Relaxed structures from a DFT study of Se on O's site in ZrO2 (Pca21)

They can include metastable forms and reference structures, such as a clean host or a free molecule. Learned potentials proposed many of the starting structures, and made any amorphous part.

A periodic cell (O127SeZr64, charge +4), relaxed in r2SCAN:
192
Lattice="0 10.1442 10.1948 0 10.1442 -10.1948 -10.5722 10.1442 0" pbc="T T T"
O -9.246 20.059 -9.035
O -1.199 10.418 -8.912
O -3.917 15.01 -8.92
O -6.548 15.481 -8.905
O -1.762 13.102 -8.37
O -7.353 18.332 -8.173
Zr -0.221 8.93 -7.647
Zr -2.789 11.375 -7.645
Zr -5.47 14.066 -7.644
Zr -8.11 16.427 -7.619
O -1.415 10.339 -6.355
O -4.072 15.051 -6.354
O -6.72 15.404 -6.358
O -9.311 20.012 -6.358
O -6.603 20.382 -6.257
O -0.644 13.03 -5.923
O -3.436 17.495 -5.882
O -8.638 22.517 -5.9
O -0.718 7.963 -5.812
O -3.32 12.354 -5.812
O -5.986 13.044 -5.801
O -6 18.046 -5.779
O -8.628 17.356 -5.732
Zr -2.495 8.958 -5.091
Zr -5.121 11.345 -5.106
Zr -7.775 14.039 -5.098
Zr -10.427 16.392 -5.094
Zr -5.128 16.372 -5.063
Zr -2.494 14.031 -5.047
Zr -7.749 19.01 -4.986
Zr -10.493 21.423 -5.023
O -1.224 5.267 -3.809
O -3.867 9.969 -3.814
O -1.233 10.32 -3.798
O -6.51 10.364 -3.822
O -9.171 15.013 -3.82
O -3.846 15.02 -3.793
O -6.511 15.398 -3.796
O -1.189 15.377 -3.796
O -9.161 20.123 -3.822
O -3.861 20.106 -3.803
O -6.499 20.475 -3.769
O -9.113 25.219 -3.766
O -1.934 7.961 -3.261
O -4.582 12.345 -3.253
O -1.898 12.986 -3.315
O -1.927 18.067 -3.3
O -9.832 22.511 -3.344
O -7.2 23.17 -3.303
O -7.247 13.052 -3.22
O -9.863 17.404 -3.241
O -4.573 17.4 -3.25
O -7.217 18.1 -3.197
Zr -0.174 3.876 -2.565
Zr -5.443 8.981 -2.568
Zr -8.086 11.324 -2.571
Zr -8.103 16.379 -2.561
Zr -2.792 6.263 -2.543
Zr -0.163 8.952 -2.525
Zr -2.814 11.327 -2.538
Zr -5.457 14.028 -2.524
Zr -0.141 14.034 -2.524
Zr -2.814 16.402 -2.522
Zr -5.424 19.106 -2.51
Zr -8.076 21.471 -2.531
O -1.397 5.239 -1.274
O -4.064 9.944 -1.263
O -6.706 10.342 -1.278
O -1.429 10.342 -1.267
O -9.334 15.012 -1.287
O -6.721 15.426 -1.254
O -1.432 15.406 -1.257
O -9.344 20.107 -1.272
O -4.091 15.029 -1.24
O -4.058 20.111 -1.248
O -6.701 20.485 -1.242
O -9.362 25.185 -1.246
O -0.711 2.856 -0.71
O -3.351 7.251 -0.694
O -6.02 7.919 -0.745
O -0.717 7.979 -0.699
O -3.373 12.352 -0.727
O -6.071 13.021 -0.676
O -0.728 13.023 -0.734
O -8.647 17.398 -0.703
O -3.371 17.397 -0.695
O -5.983 18.1 -0.684
O -0.712 18.115 -0.712
O -8.648 22.503 -0.749
O -3.338 22.478 -0.712
O -5.988 23.177 -0.714
O -8.626 27.509 -0.659
O -8.71 12.294 -0.62
Zr -10.486 11.205 -0.183
Zr -7.74 8.908 -0.094
Zr -7.823 14.062 -0.088
Zr -10.406 16.437 -0.051
Zr -2.484 3.893 -0.016
Zr -5.128 6.21 -0.049
Zr -2.49 8.98 0.009
Zr -5.094 11.34 -0.029
Zr -2.485 14.048 0.008
Zr -5.155 16.384 0.04
Zr -7.753 19.113 0.003
Zr -2.513 19.089 0.002
Zr -10.409 21.476 0
Zr -5.12 21.486 0.024
Zr -7.787 24.185 0.021
Zr -10.434 26.54 0.017
O -1.392 5.478 1.225
O -6.369 10.205 1.218
O -3.828 9.995 1.298
O -1.203 10.354 1.277
O -9.252 15.003 1.265
O -3.872 15.03 1.303
O -6.571 15.229 1.312
O -1.236 15.416 1.289
O -9.142 20.093 1.279
O -3.84 20.118 1.298
O -6.493 20.473 1.296
O -9.161 25.184 1.296
O -4.657 7.247 1.773
O -4.703 12.344 1.836
O -1.961 13.046 1.829
O -7.218 18.072 1.828
O -1.962 18.13 1.831
O -9.856 22.494 1.817
O -4.516 22.517 1.841
O -7.198 23.178 1.821
O -1.998 8.042 1.898
O -7.622 12.789 1.94
O -9.918 17.361 1.864
O -4.605 17.384 1.853
O -9.895 27.535 1.875
Zr -2.929 6.343 2.523
Zr -0.17 8.985 2.548
Zr -7.881 10.626 2.492
Zr -2.805 16.401 2.548
Zr -8.094 21.477 2.547
Zr -0.407 4.364 2.604
Zr -5.316 8.898 2.637
Zr -2.796 11.352 2.556
Zr -0.158 14.041 2.553
Zr -5.388 14.059 2.639
Zr -8.116 16.436 2.565
Zr -5.43 19.122 2.561
Se -9.256 12.68 2.675
O -1.421 10.369 3.821
O -4.065 15.057 3.839
O -1.431 15.416 3.833
O -9.352 20.123 3.812
O -4.045 20.133 3.823
O -6.699 20.498 3.824
O -9.354 25.187 3.823
O -1.509 5.412 3.899
O -4.04 10.003 3.857
O -9.384 15.118 3.891
O -6.705 15.449 3.852
O -0.691 8.015 4.423
O -3.387 12.384 4.36
O -6.038 13.041 4.388
O -0.705 13.045 4.388
O -8.623 17.44 4.388
O -3.349 17.418 4.374
O -5.974 18.144 4.404
O -8.636 22.486 4.386
Zr -2.479 8.991 5.087
Zr -5.112 11.354 5.14
Zr -2.472 14.05 5.107
Zr -5.101 16.459 5.116
Zr -7.762 19.144 5.088
Zr -10.41 21.48 5.09
Zr -7.703 14.177 5.195
Zr -10.403 16.495 5.192
O -9.155 20.108 6.348
O -1.237 10.344 6.369
O -3.86 15.044 6.38
O -6.488 15.435 6.402
O -4.566 12.34 6.936
O -1.936 13.032 6.924
O -4.567 17.419 6.938
O -7.227 18.129 6.947
O -9.84 17.414 6.979
O -9.878 22.444 6.972
Zr -0.19 8.953 7.597
Zr -2.817 11.342 7.636
Zr -5.432 14.027 7.664
Zr -8.063 16.426 7.695
O -9.33 20.047 8.849
O -1.428 10.305 8.889
O -4.041 15.013 8.914
O -6.7 15.38 8.93

A periodic cell (O127SeZr64, charge +4), relaxed in r2SCAN:
192
Lattice="0 10.1442 10.1948 0 10.1442 -10.1948 -10.5722 10.1442 0" pbc="T T T"
O -1.22 10.421 -8.916
O -3.881 14.989 -8.921
O -6.511 15.438 -8.915
O -7.261 18.18 -8.31
O -1.644 13.01 -8.127
Zr -0.174 8.963 -7.61
Zr -2.918 11.221 -7.601
Zr -5.462 14.048 -7.65
Zr -8.084 16.417 -7.638
Se -0.063 12.344 -7.421
O -4.076 15.057 -6.364
O -6.708 15.406 -6.373
O -1.459 10.304 -6.293
O -9.273 20.021 -6.326
O -8.723 22.49 -5.959
O -0.571 13.082 -5.862
O -0.694 7.956 -5.815
O -3.325 12.364 -5.835
O -5.978 13.038 -5.818
O -8.622 17.361 -5.772
O -3.405 17.462 -5.839
O -5.996 18.078 -5.821
Zr -5.129 11.355 -5.069
Zr -7.766 14.037 -5.111
Zr -2.541 14.081 -5.075
Zr -10.414 16.383 -5.098
Zr -5.136 16.405 -5.079
Zr -7.732 19.035 -5.065
Zr -2.494 8.92 -5.049
Zr -10.35 21.299 -4.952
O -1.221 5.257 -3.834
O -3.842 9.98 -3.805
O -1.193 10.286 -3.758
O -6.488 10.35 -3.793
O -9.155 15.007 -3.825
O -3.85 15.032 -3.816
O -6.506 15.399 -3.812
O -1.204 15.383 -3.825
O -9.125 20.077 -3.779
O -3.859 20.099 -3.808
O -6.491 20.467 -3.798
O -9.123 25.189 -3.788
O -1.88 12.988 -3.38
O -4.555 12.363 -3.272
O -7.224 13.026 -3.268
O -4.571 17.399 -3.254
O -1.914 18.081 -3.292
O -9.807 22.486 -3.319
O -7.198 23.156 -3.321
O -1.918 7.944 -3.247
O -9.867 17.381 -3.231
O -7.204 18.088 -3.244
Zr -0.151 3.89 -2.568
Zr -2.811 6.26 -2.575
Zr -8.079 16.38 -2.566
Zr -0.148 8.929 -2.489
Zr -5.448 8.968 -2.534
Zr -8.072 11.331 -2.549
Zr -2.79 11.343 -2.534
Zr -5.454 14.037 -2.536
Zr -0.139 14.039 -2.547
Zr -2.798 16.41 -2.535
Zr -5.428 19.105 -2.529
Zr -8.049 21.482 -2.517
O -1.397 5.266 -1.318
O -4.068 9.964 -1.259
O -9.335 15.029 -1.29
O -4.066 15.039 -1.273
O -6.706 15.422 -1.263
O -1.409 15.408 -1.28
O -9.342 20.124 -1.257
O -4.048 20.123 -1.258
O -6.682 20.494 -1.257
O -9.34 25.181 -1.256
O -6.721 10.341 -1.234
O -1.433 10.333 -1.249
O -0.719 13.015 -0.768
O -3.354 7.257 -0.714
O -6.019 7.964 -0.706
O -0.712 7.991 -0.669
O -8.7 12.334 -0.702
O -3.36 12.36 -0.739
O -6.02 13.028 -0.729
O -8.65 17.434 -0.714
O -3.349 17.413 -0.714
O -5.989 18.116 -0.694
O -0.713 18.123 -0.724
O -8.629 22.494 -0.73
O -3.321 22.489 -0.698
O -5.987 23.174 -0.737
O -8.606 27.549 -0.684
O -0.706 2.911 -0.628
Zr -10.451 11.243 -0.201
Zr -2.514 3.952 -0.092
Zr -10.38 16.448 -0.102
Zr -5.136 6.248 -0.04
Zr -7.764 8.962 0.034
Zr -2.505 8.985 0.016
Zr -5.107 11.34 -0.011
Zr -7.763 14.028 -0.032
Zr -2.473 14.053 -0.002
Zr -5.129 16.399 0.004
Zr -7.755 19.145 -0.016
Zr -2.486 19.088 -0.004
Zr -10.419 21.482 0.008
Zr -5.116 21.488 -0.003
Zr -7.77 24.184 0.018
Zr -10.398 26.562 -0.009
O -1.402 5.456 1.153
O -9.144 15.073 1.239
O -3.856 9.983 1.289
O -9.173 10.279 1.299
O -6.445 10.319 1.304
O -1.215 10.352 1.287
O -3.861 15.036 1.274
O -6.513 15.39 1.29
O -1.21 15.437 1.275
O -9.166 20.064 1.29
O -3.897 20.064 1.285
O -6.511 20.503 1.285
O -9.147 25.21 1.289
O -4.635 7.263 1.783
O -4.601 12.35 1.819
O -7.334 13.004 1.8
O -1.929 13.044 1.812
O -4.598 17.399 1.841
O -7.259 18.136 1.823
O -1.941 18.146 1.843
O -9.843 22.498 1.809
O -4.473 22.51 1.817
O -7.188 23.172 1.827
O -9.838 27.644 1.799
O -1.992 8.04 1.906
O -9.995 17.227 1.97
Zr -0.18 4.671 2.527
Zr -2.932 6.353 2.528
Zr -2.793 11.353 2.548
Zr -5.451 14.038 2.547
Zr -0.16 14.047 2.544
Zr -2.811 16.404 2.538
Zr -5.471 19.101 2.547
Zr -5.404 8.96 2.568
Zr -0.172 8.97 2.564
Zr -7.862 11.248 2.623
Zr -8.022 16.462 2.583
Zr -8.102 21.471 2.551
O -4.053 9.983 3.835
O -1.414 10.356 3.818
O -4.086 15.029 3.818
O -6.717 15.391 3.842
O -1.431 15.412 3.817
O -9.354 20.125 3.824
O -4.083 20.111 3.837
O -6.703 20.496 3.838
O -9.355 25.182 3.818
O -1.476 5.439 3.865
O -6.636 10.289 3.88
O -9.324 15.159 3.897
O -6.071 12.966 4.318
O -6.001 18.092 4.35
O -0.681 8.033 4.448
O -3.363 12.353 4.382
O -0.707 13.041 4.382
O -3.347 17.398 4.38
O -8.619 17.467 4.399
O -8.636 22.488 4.384
Zr -2.485 8.993 5.082
Zr -5.101 11.335 5.122
Zr -7.775 14.047 5.107
Zr -2.477 14.047 5.09
Zr -5.125 16.408 5.094
Zr -7.751 19.147 5.107
Zr -10.411 21.483 5.092
Zr -10.386 16.523 5.213
O -1.239 10.353 6.368
O -3.871 15.033 6.366
O -6.505 15.397 6.369
O -9.148 20.109 6.376
O -4.567 12.341 6.929
O -4.571 17.422 6.919
O -7.206 18.109 6.929
O -1.935 13.049 6.954
O -9.838 17.409 6.994
O -9.886 22.441 6.983
Zr -0.182 8.968 7.605
Zr -2.815 11.343 7.625
Zr -5.451 14.034 7.629
Zr -8.05 16.411 7.673
O -1.413 10.329 8.89
O -4.036 15.017 8.905
O -6.684 15.397 8.924
O -9.337 20.04 8.905

A periodic cell (O63SeZr32, charge +4), relaxed in r2SCAN:
96
Lattice="10.5722 0 0 5.2861 -10.1442 0 5.2861 0 -10.1948" pbc="T T T"
O 11.88 -9.921 -8.965
O 14.676 -9.968 -8.906
O 11.922 -5.343 -8.886
O 17.238 -5.282 -8.928
O 9.244 -4.853 -8.93
O 14.596 -4.854 -8.933
O 12.004 -0.216 -8.915
O 19.933 -9.853 -8.828
Se 10.414 -8.486 -8.405
O 16.611 -7.911 -8.384
O 13.859 -7.274 -8.41
O 11.232 -2.962 -8.372
O 5.97 -2.842 -8.436
O 13.906 -2.115 -8.391
O 8.868 -7.391 -8.311
O 8.562 -2.104 -8.338
Zr 15.654 -6.228 -7.661
Zr 7.683 -3.845 -7.701
Zr 13.059 -3.849 -7.659
Zr 10.414 -1.245 -7.65
Zr 13.258 -9.003 -7.557
Zr 18.128 -9.022 -7.527
Zr 10.35 -5.877 -7.49
Zr 5.113 -1.292 -7.529
O 6.502 -5.274 -6.393
O 14.42 -4.889 -6.384
O 9.132 -4.75 -6.368
O 6.545 -0.196 -6.397
O 11.718 -0.163 -6.358
O 14.467 -9.983 -6.322
O 9.112 -9.948 -6.341
O 11.801 -5.144 -6.32
O 12.437 -7.881 -5.976
O 15.106 -7.302 -5.874
O 7.153 -2.878 -5.878
O 12.49 -2.819 -5.866
O 9.86 -7.152 -5.825
O 4.553 -2.22 -5.827
O 9.854 -2.172 -5.804
O 7.164 -7.957 -5.722
Zr 10.732 -8.931 -5.148
Zr 8.088 -6.247 -5.096
Zr 13.357 -6.244 -5.104
Zr 5.443 -3.934 -5.099
Zr 8.059 -1.231 -5.096
Zr 13.358 -1.182 -5.071
Zr 15.956 -8.956 -5.011
Zr 10.74 -3.809 -5.022
O 6.691 -0.182 -3.852
O 11.994 -0.169 -3.866
O 9.391 -9.963 -3.838
O 14.596 -10 -3.821
O 6.669 -5.318 -3.828
O 12.001 -5.25 -3.809
O 9.332 -4.889 -3.834
O 14.611 -4.879 -3.837
O 13.953 -7.304 -3.368
O 11.295 -7.937 -3.348
O 8.631 -7.263 -3.31
O 6.005 -2.908 -3.3
O 11.313 -2.889 -3.255
O 3.36 -2.171 -3.27
O 8.637 -2.247 -3.304
O 5.9 -8.12 -2.965
Zr 7.893 -9.004 -2.627
Zr 13.019 -8.963 -2.595
Zr 10.415 -6.257 -2.581
Zr 5.087 -6.224 -2.572
Zr 7.754 -3.935 -2.573
Zr 13.077 -3.874 -2.552
Zr 5.152 -1.198 -2.577
Zr 10.381 -1.238 -2.604
O 1.345 -0.349 -1.387
O 14.436 -9.989 -1.327
O 9.201 -9.945 -1.278
O 6.508 -5.274 -1.273
O 11.811 -5.272 -1.293
O 3.873 -4.875 -1.293
O 9.164 -4.872 -1.294
O 6.525 -0.199 -1.287
O 12.507 -7.954 -0.754
O 7.304 -7.949 -0.776
O 4.494 -7.201 -0.788
O 9.843 -2.185 -0.753
O 9.885 -7.247 -0.739
O 1.956 -2.927 -0.673
O 7.189 -2.896 -0.736
O 4.556 -2.192 -0.718
Zr 5.55 -8.902 -0.644
Zr 13.313 -6.218 -0.073
Zr 10.723 -3.891 -0.06
Zr 8.056 -1.24 -0.07
Zr 10.747 -8.96 -0.03
Zr 8.115 -6.234 -0.036
Zr 5.43 -3.918 -0.036
Zr 2.844 -1.196 -0.039

A periodic cell (O127SeZr64, charge +4), relaxed in r2SCAN:
192
Lattice="0 10.1442 10.1948 0 10.1442 -10.1948 -10.5722 10.1442 0" pbc="T T T"
O -3.887 14.998 -8.921
O -6.521 15.429 -8.913
O -1.174 10.435 -8.82
Se -0.129 11.807 -8.384
O -1.67 12.882 -8.298
O -7.281 18.168 -8.328
Zr -8.08 16.397 -7.655
Zr -5.47 14.06 -7.645
Zr -0.152 8.828 -7.5
Zr -2.991 11.248 -7.528
O -4.057 15.026 -6.361
O -6.703 15.414 -6.372
O -9.303 20.088 -6.364
O -1.454 10.329 -6.325
O -8.698 22.538 -5.915
O -0.723 7.933 -5.781
O -3.383 12.34 -5.788
O -6.003 13.034 -5.831
O -0.718 13.127 -5.787
O -8.677 17.401 -5.832
O -3.391 17.43 -5.845
O -6.015 18.071 -5.811
Zr -5.165 11.358 -5.054
Zr -7.761 14.038 -5.114
Zr -10.405 16.346 -5.083
Zr -5.133 16.393 -5.082
Zr -7.773 19.051 -5.052
Zr -10.42 21.492 -5.094
Zr -2.511 8.957 -5.042
Zr -2.501 14.033 -5.042
O -1.254 5.283 -3.824
O -3.867 9.97 -3.799
O -6.489 10.302 -3.814
O -1.212 10.341 -3.805
O -9.186 14.974 -3.809
O -3.882 15.021 -3.801
O -6.534 15.4 -3.81
O -1.223 15.396 -3.805
O -9.162 20.114 -3.826
O -3.868 20.09 -3.81
O -6.507 20.459 -3.8
O -9.129 25.19 -3.778
O -7.223 13.01 -3.299
O -1.947 13.028 -3.26
O -9.867 17.39 -3.268
O -4.581 17.398 -3.264
O -1.927 18.056 -3.307
O -9.848 22.495 -3.311
O -7.205 23.153 -3.292
O -1.942 7.975 -3.248
O -4.598 12.334 -3.238
O -7.237 18.088 -3.238
Zr -0.203 3.928 -2.568
Zr -2.821 6.272 -2.568
Zr -7.992 11.283 -2.627
Zr -2.812 16.373 -2.556
Zr -5.432 8.952 -2.535
Zr -0.157 8.967 -2.544
Zr -2.8 11.327 -2.525
Zr -5.46 14.041 -2.527
Zr -0.151 14.03 -2.538
Zr -8.115 16.385 -2.536
Zr -5.45 19.096 -2.535
Zr -8.087 21.459 -2.545
O -1.429 5.288 -1.282
O -4.06 9.951 -1.256
O -6.685 10.349 -1.256
O -1.417 10.33 -1.263
O -4.073 15.038 -1.262
O -6.718 15.416 -1.261
O -1.425 15.408 -1.265
O -9.347 20.097 -1.271
O -4.062 20.102 -1.261
O -6.702 20.482 -1.258
O -9.346 25.165 -1.256
O -9.368 15.022 -1.245
O -0.784 2.951 -0.767
O -8.567 12.339 -0.764
O -3.376 7.258 -0.715
O -6.029 7.958 -0.709
O -0.713 7.956 -0.703
O -3.353 12.334 -0.7
O -0.71 13.028 -0.718
O -5.998 13.057 -0.694
O -8.652 17.388 -0.687
O -3.367 17.405 -0.734
O -5.996 18.101 -0.7
O -0.721 18.102 -0.742
O -8.64 22.478 -0.731
O -3.34 22.48 -0.716
O -5.99 23.168 -0.713
O -8.609 27.516 -0.664
Zr -10.323 11.38 -0.636
Zr -2.531 3.939 -0.072
Zr -5.137 6.24 -0.026
Zr -7.741 8.948 0.002
Zr -2.487 8.971 -0.001
Zr -5.117 11.338 0
Zr -2.48 14.04 0.007
Zr -7.77 14.059 -0.002
Zr -10.424 16.415 0.001
Zr -5.149 16.387 0.007
Zr -2.511 19.035 -0.046
Zr -7.771 19.116 -0.011
Zr -10.412 21.474 0.006
Zr -5.125 21.468 -0.005
Zr -7.779 24.163 0.014
Zr -10.408 26.533 -0.022
O -1.326 5.272 1.291
O -3.864 9.957 1.289
O -6.483 10.316 1.308
O -1.222 10.338 1.28
O -9.234 10.354 1.252
O -9.23 14.944 1.348
O -3.879 15.033 1.282
O -6.547 15.396 1.289
O -1.227 15.438 1.286
O -9.151 20.09 1.281
O -3.853 20.08 1.289
O -6.502 20.486 1.292
O -9.161 25.185 1.29
O -4.625 7.244 1.805
O -4.618 12.335 1.841
O -7.344 13.005 1.813
O -1.943 13.046 1.844
O -4.577 17.407 1.815
O -7.245 18.102 1.832
O -1.926 18.172 1.824
O -9.858 22.485 1.839
O -4.506 22.517 1.826
O -7.211 23.174 1.844
O -9.847 27.593 1.795
O -1.958 7.977 1.853
O -9.909 17.34 1.874
Zr -2.889 6.312 2.528
Zr -0.166 8.972 2.544
Zr -2.813 11.337 2.541
Zr -0.169 14.037 2.547
Zr -2.819 16.407 2.542
Zr -5.485 19.079 2.546
Zr -5.424 8.942 2.564
Zr -5.468 14.033 2.553
Zr -8.091 16.422 2.57
Zr -8.105 21.47 2.565
Zr -0.229 4.27 2.745
Zr -7.883 11.281 2.684
O -4.064 9.963 3.835
O -1.426 10.356 3.819
O -4.087 15.035 3.811
O -6.733 15.382 3.842
O -1.427 15.413 3.825
O -9.375 20.122 3.807
O -6.728 20.482 3.842
O -9.34 25.17 3.824
O -1.442 5.396 3.868
O -6.651 10.283 3.889
O -9.353 15.126 3.923
O -4.122 20.103 3.859
O -6.056 12.963 4.32
O -0.694 8.013 4.42
O -3.366 12.34 4.379
O -0.688 13.052 4.422
O -8.643 17.439 4.38
O -3.354 17.414 4.372
O -6.008 18.079 4.35
O -8.654 22.463 4.461
Zr -2.498 8.974 5.076
Zr -5.107 11.323 5.122
Zr -7.774 14.039 5.133
Zr -2.494 14.037 5.085
Zr -5.133 16.397 5.092
Zr -7.767 19.107 5.087
Zr -10.442 21.449 5.094
Zr -10.406 16.497 5.199
O -9.153 20.11 6.323
O -1.25 10.322 6.358
O -3.875 15.027 6.369
O -6.498 15.395 6.383
O -4.578 12.329 6.927
O -1.942 13.034 6.907
O -4.576 17.411 6.915
O -7.213 18.098 6.928
O -9.834 17.394 6.976
O -9.963 22.314 7.249
Zr -0.198 8.915 7.58
Zr -2.832 11.337 7.619
Zr -5.455 14.024 7.642
Zr -8.049 16.398 7.679
O -9.239 19.938 8.818
O -1.435 10.291 8.872
O -4.051 15.019 8.912
O -6.69 15.386 8.934

A periodic cell (O63SeZr32, charge +4), relaxed in HSE06:
96
Lattice="10.5722 0 0 5.2861 -10.1442 0 5.2861 0 -10.1948" pbc="T T T"
Zr 8.062 -1.176 -10.157
O 9.147 -4.669 -9.096
O 12.021 -5.231 -9.009
O 11.99 -10 -8.912
O 14.729 -9.992 -8.889
O 19.926 -9.895 -8.932
O 17.257 -5.269 -8.928
O 14.652 -4.902 -8.932
O 11.984 -0.273 -8.9
O 13.883 -7.33 -8.451
O 5.968 -2.773 -8.456
O 16.683 -7.921 -8.431
O 13.898 -2.158 -8.395
O 11.14 -3.123 -8.271
O 8.559 -2.079 -8.284
O 9.008 -7.289 -8.096
Zr 10.393 -5.424 -7.752
Zr 15.681 -6.267 -7.663
Zr 7.606 -3.791 -7.671
Zr 13.312 -9.064 -7.578
Zr 18.229 -9.063 -7.607
Zr 13.145 -3.851 -7.633
Zr 10.436 -1.275 -7.626
Zr 5.104 -1.131 -7.617
Se 10.567 -7.846 -7.316
O 6.442 -5.24 -6.392
O 14.41 -4.939 -6.383
O 9.077 -4.773 -6.381
O 11.792 -0.164 -6.37
O 9.132 -9.991 -6.317
O 14.513 -10.036 -6.332
O 11.802 -5.142 -6.336
O 6.585 -0.276 -6.342
O 12.42 -7.949 -5.988
O 7.21 -7.913 -5.864
O 15.075 -7.369 -5.926
O 12.515 -2.826 -5.857
O 4.565 -2.225 -5.893
O 7.183 -2.905 -5.806
O 9.889 -2.205 -5.795
O 9.975 -7.315 -5.737
Zr 16.039 -8.963 -5.054
Zr 13.38 -6.274 -5.103
Zr 8.024 -6.222 -5.104
Zr 5.418 -3.882 -5.082
Zr 8.128 -1.263 -5.089
Zr 13.387 -1.216 -5.059
Zr 10.81 -9.176 -4.95
Zr 10.771 -3.831 -5
O 6.727 -5.271 -3.853
O 14.657 -4.952 -3.857
O 9.371 -4.934 -3.853
O 9.401 -10.027 -3.751
O 14.663 -9.991 -3.818
O 12.025 -5.267 -3.816
O 6.758 -0.235 -3.781
O 12.043 -0.169 -3.815
O 8.671 -7.307 -3.369
O 6.018 -7.965 -3.268
O 11.345 -7.976 -3.32
O 13.962 -7.315 -3.342
O 11.343 -2.871 -3.271
O 3.412 -2.252 -3.305
O 8.69 -2.254 -3.304
O 6.004 -2.916 -3.243
Zr 5.136 -6.283 -2.564
Zr 10.415 -6.291 -2.593
Zr 7.792 -3.916 -2.577
Zr 13.083 -3.894 -2.562
Zr 10.415 -1.206 -2.578
Zr 7.805 -8.957 -2.535
Zr 13.074 -8.952 -2.545
Zr 5.137 -1.237 -2.482
O 14.453 -9.976 -1.302
O 6.529 -5.26 -1.333
O 11.809 -5.268 -1.292
O 3.885 -4.914 -1.345
O 9.174 -4.904 -1.304
O 1.218 -0.228 -1.29
O 6.512 -0.164 -1.256
O 9.119 -9.98 -1.226
O 9.84 -7.316 -0.811
O 7.194 -2.849 -0.751
O 9.842 -2.199 -0.761
O 7.142 -7.936 -0.74
O 12.521 -7.933 -0.74
O 4.544 -7.26 -0.69
O 1.943 -2.882 -0.727
O 4.541 -2.176 -0.69
Zr 5.398 -9.041 -0.197
Zr 5.482 -3.857 -0.159
Zr 8.123 -6.278 -0.054
Zr 13.309 -6.179 -0.109
Zr 10.747 -8.97 -0.015
Zr 10.722 -3.881 -0.046
Zr 8.105 -1.183 -0.015

A periodic cell (O63SeZr32, charge +3, net moment 1 μB), relaxed in HSE06:
96
Lattice="10.5722 0 0 5.2861 -10.1442 0 5.2861 0 -10.1948" pbc="T T T"
Zr 8.12 -1.19 -10.187
O 12.014 -10.069 -8.953
O 19.93 -9.927 -8.956
O 14.716 -9.988 -8.892
O 11.983 -5.289 -8.872
O 17.283 -5.28 -8.915
O 14.642 -4.895 -8.912
O 9.272 -4.848 -8.93
O 11.995 -0.245 -8.915
O 16.641 -7.921 -8.396
O 13.871 -7.316 -8.412
O 5.992 -2.827 -8.423
O 13.926 -2.156 -8.401
O 11.25 -2.973 -8.337
O 8.607 -2.141 -8.332
Se 10.453 -8.274 -8.178
O 8.88 -7.378 -8.233
Zr 7.687 -3.841 -7.668
Zr 18.167 -9.071 -7.562
Zr 13.268 -9.043 -7.554
Zr 15.681 -6.246 -7.638
Zr 13.106 -3.845 -7.628
Zr 10.424 -1.261 -7.628
Zr 5.129 -1.21 -7.592
Zr 10.401 -5.782 -7.477
O 9.112 -9.983 -6.352
O 6.49 -5.251 -6.379
O 14.43 -4.912 -6.363
O 6.549 -0.2 -6.372
O 11.749 -0.164 -6.364
O 14.477 -10.014 -6.33
O 11.829 -5.12 -6.281
O 9.117 -4.745 -6.333
O 12.493 -7.914 -5.915
O 15.122 -7.318 -5.883
O 4.578 -2.222 -5.872
O 7.202 -7.943 -5.801
O 9.9 -7.111 -5.752
O 7.186 -2.873 -5.849
O 12.511 -2.807 -5.846
O 9.878 -2.175 -5.775
Zr 10.755 -8.913 -5.127
Zr 8.104 -6.258 -5.076
Zr 13.391 -6.256 -5.069
Zr 5.459 -3.899 -5.08
Zr 8.074 -1.224 -5.074
Zr 13.403 -1.19 -5.062
Zr 16.012 -8.949 -5.032
Zr 10.763 -3.799 -4.982
O 12.025 -0.171 -3.852
O 9.403 -9.954 -3.82
O 14.635 -9.986 -3.828
O 6.723 -5.269 -3.811
O 12.041 -5.234 -3.784
O 9.371 -4.889 -3.799
O 14.669 -4.907 -3.814
O 6.718 -0.161 -3.833
O 11.318 -7.925 -3.329
O 8.652 -7.271 -3.292
O 13.965 -7.295 -3.33
O 6.031 -2.871 -3.289
O 3.402 -2.201 -3.287
O 8.663 -2.241 -3.294
O 5.989 -8.01 -3.193
O 11.344 -2.872 -3.239
Zr 7.846 -8.983 -2.591
Zr 13.04 -8.951 -2.581
Zr 10.419 -6.261 -2.56
Zr 5.151 -1.184 -2.553
Zr 10.393 -1.218 -2.601
Zr 5.137 -6.262 -2.548
Zr 7.773 -3.92 -2.548
Zr 13.1 -3.876 -2.528
O 1.298 -0.3 -1.359
O 9.169 -9.966 -1.257
O 14.439 -10.008 -1.34
O 6.507 -5.259 -1.255
O 11.81 -5.265 -1.269
O 3.875 -4.908 -1.277
O 9.157 -4.9 -1.266
O 6.522 -0.177 -1.277
O 7.195 -7.949 -0.775
O 4.518 -7.281 -0.774
O 9.854 -2.205 -0.757
O 12.507 -7.939 -0.744
O 9.854 -7.286 -0.748
O 1.961 -2.908 -0.683
O 7.2 -2.886 -0.725
O 4.571 -2.203 -0.719
Zr 5.474 -9.029 -0.385
Zr 13.338 -6.218 -0.075
Zr 10.75 -8.966 -0.015
Zr 8.107 -6.269 -0.011
Zr 5.452 -3.893 -0.019
Zr 10.733 -3.889 -0.027
Zr 8.081 -1.228 -0.047
